Relaxed structures: AgAlSe2

One point defect at a time was put into AgAlSe2: Se vacancy; Ag-on-Se antisite. The perfect cell has 32 atoms. Its lattice was held, and the atoms relaxed.

A neutral Se vacancy in AgAlSe2 (P-4m2), 32-atom cell, relaxed in HSE06:
{"group": "Fmm2", "cell": {"a": 15.796, "b": 15.796, "c": 12.704}, "sites": [["Ag", "8d", 0.0832, 0, 0.2675], ["Ag", "8d", 0.1255, 0, 0.6131], ["Ag", "16e", 0.1262, 0.2392, 0.1119], ["Al", "8c", 0, 0.1244, 0.8664], ["Al", "8c", 0, 0.1299, 0.3687], ["Al", "16e", 0.2453, 0.126, 0.8673], ["Se", "4a", 0, 0, 0.7518], ["Se", "8b", 0.25, 0.25, 0.2556], ["Se", "8c", 0, 0.2499, 0.7537], ["Se", "8d", 0.2451, 0, 0.2545], ["Se", "16e", 0.1233, 0.1143, 0.9768], ["Se", "16e", 0.1265, 0.1279, 0.4759]]}

A neutral Se vacancy in AgAlSe2 (P-4m2), 32-atom cell, relaxed in PBEsol:
{"group": "Fmm2", "cell": {"a": 15.787, "b": 15.787, "c": 12.354}, "sites": [["Ag", "8d", 0.0828, 0, 0.2719], ["Ag", "8d", 0.1265, 0, 0.6118], ["Ag", "16e", 0.1262, 0.2376, 0.1109], ["Al", "8c", 0, 0.1243, 0.8663], ["Al", "8c", 0, 0.1288, 0.3671], ["Al", "16e", 0.2455, 0.1257, 0.8672], ["Se", "4a", 0, 0, 0.7469], ["Se", "8b", 0.25, 0.25, 0.2516], ["Se", "8c", 0, 0.2497, 0.7497], ["Se", "8d", 0.2431, 0, 0.2496], ["Se", "16e", 0.1234, 0.1112, 0.9807], ["Se", "16e", 0.1265, 0.1295, 0.48]]}

A neutral Se vacancy in AgAlSe2 (P-4m2), 32-atom cell, relaxed in r2SCAN:
{"group": "Fmm2", "cell": {"a": 15.761, "b": 15.761, "c": 12.671}, "sites": [["Ag", "8d", 0.0824, 0, 0.2621], ["Ag", "8d", 0.1245, 0, 0.6137], ["Ag", "16e", 0.1266, 0.2404, 0.112], ["Al", "8c", 0, 0.1246, 0.8682], ["Al", "8c", 0, 0.1285, 0.3659], ["Al", "16e", 0.2457, 0.1257, 0.868], ["Se", "4a", 0, 0, 0.7532], ["Se", "8b", 0.25, 0.25, 0.256], ["Se", "8c", 0, 0.2492, 0.7533], ["Se", "8d", 0.2452, 0, 0.2534], ["Se", "16e", 0.1237, 0.1142, 0.9789], ["Se", "16e", 0.1257, 0.1275, 0.476]]}

A neutral Se vacancy in AgAlSe2 (P-4m2), 32-atom cell, relaxed in r2SCAN+D3(BJ)-ATM:
{"group": "Fmm2", "cell": {"a": 15.69, "b": 15.69, "c": 12.623}, "sites": [["Ag", "8d", 0.0826, 0, 0.2544], ["Ag", "8d", 0.1239, 0, 0.6143], ["Ag", "16e", 0.1267, 0.2415, 0.1122], ["Al", "8c", 0, 0.1247, 0.87], ["Al", "8c", 0, 0.1271, 0.3639], ["Al", "16e", 0.2458, 0.1254, 0.8688], ["Se", "4a", 0, 0, 0.7546], ["Se", "8b", 0.25, 0.25, 0.2567], ["Se", "8c", 0, 0.2487, 0.7536], ["Se", "8d", 0.2458, 0, 0.2531], ["Se", "16e", 0.124, 0.1137, 0.9811], ["Se", "16e", 0.125, 0.1269, 0.4757]]}

A neutral Ag-on-Se antisite in AgAlSe2 (P-4m2), 32-atom cell, spin-polarized, relaxed in HSE06:
{"group": "Fmm2", "cell": {"a": 15.796, "b": 15.796, "c": 12.704}, "sites": [["Ag", "4a", 0, 0, 0.2519], ["Ag", "8d", 0.1288, 0, 0.6253], ["Ag", "8d", 0.1455, 0, 0.1159], ["Ag", "16e", 0.1245, 0.2469, 0.6274], ["Al", "8c", 0, 0.1208, 0.8768], ["Al", "8c", 0, 0.1298, 0.3664], ["Al", "16e", 0.2485, 0.1271, 0.3786], ["Se", "4a", 0, 0, 0.7641], ["Se", "8b", 0.25, 0.25, 0.2667], ["Se", "8c", 0, 0.241, 0.7656], ["Se", "8d", 0.2487, 0, 0.2709], ["Se", "16e", 0.1232, 0.1254, 0.4845], ["Se", "16e", 0.1252, 0.1271, 0.9868]]}

A neutral Ag-on-Se antisite in AgAlSe2 (P-4m2), 32-atom cell, spin-polarized, relaxed in PBEsol:
{"group": "Fmm2", "cell": {"a": 15.787, "b": 15.787, "c": 12.354}, "sites": [["Ag", "4a", 0, 0, 0.2416], ["Ag", "8d", 0.1311, 0, 0.6267], ["Ag", "8d", 0.1452, 0, 0.1146], ["Ag", "16e", 0.1244, 0.2451, 0.6278], ["Al", "8c", 0, 0.121, 0.8765], ["Al", "8c", 0, 0.1261, 0.3633], ["Al", "16e", 0.2484, 0.1274, 0.3799], ["Se", "4a", 0, 0, 0.7593], ["Se", "8b", 0.25, 0.25, 0.2634], ["Se", "8c", 0, 0.2425, 0.7628], ["Se", "8d", 0.2485, 0, 0.2695], ["Se", "16e", 0.1222, 0.1242, 0.4874], ["Se", "16e", 0.1248, 0.1284, 0.9912]]}

A neutral Ag-on-Se antisite in AgAlSe2 (P-4m2), 32-atom cell, spin-polarized, relaxed in r2SCAN:
{"group": "Fmm2", "cell": {"a": 15.761, "b": 15.761, "c": 12.671}, "sites": [["Ag", "4a", 0, 0, 0.2496], ["Ag", "8d", 0.1294, 0, 0.6253], ["Ag", "8d", 0.1433, 0, 0.119], ["Ag", "16e", 0.1249, 0.2462, 0.6269], ["Al", "8c", 0, 0.1208, 0.8771], ["Al", "8c", 0, 0.1293, 0.3643], ["Al", "16e", 0.2487, 0.127, 0.379], ["Se", "4a", 0, 0, 0.7635], ["Se", "8b", 0.25, 0.25, 0.2664], ["Se", "8c", 0, 0.2407, 0.7645], ["Se", "8d", 0.2493, 0, 0.2708], ["Se", "16e", 0.1226, 0.1249, 0.4841], ["Se", "16e", 0.125, 0.1268, 0.988]]}

A neutral Ag-on-Se antisite in AgAlSe2 (P-4m2), 32-atom cell, spin-polarized, relaxed in r2SCAN+D3(BJ)-ATM:
{"group": "Fmm2", "cell": {"a": 15.69, "b": 15.69, "c": 12.623}, "sites": [["Ag", "4a", 0, 0, 0.2469], ["Ag", "8d", 0.1295, 0, 0.6254], ["Ag", "8d", 0.1446, 0, 0.1187], ["Ag", "16e", 0.1247, 0.2455, 0.627], ["Al", "8c", 0, 0.1208, 0.8775], ["Al", "8c", 0, 0.1284, 0.3634], ["Al", "16e", 0.2487, 0.1272, 0.3793], ["Se", "4a", 0, 0, 0.7635], ["Se", "8b", 0.25, 0.25, 0.2662], ["Se", "8c", 0, 0.2407, 0.7646], ["Se", "8d", 0.2497, 0, 0.2712], ["Se", "16e", 0.1223, 0.1246, 0.4839], ["Se", "16e", 0.125, 0.1271, 0.9887]]}
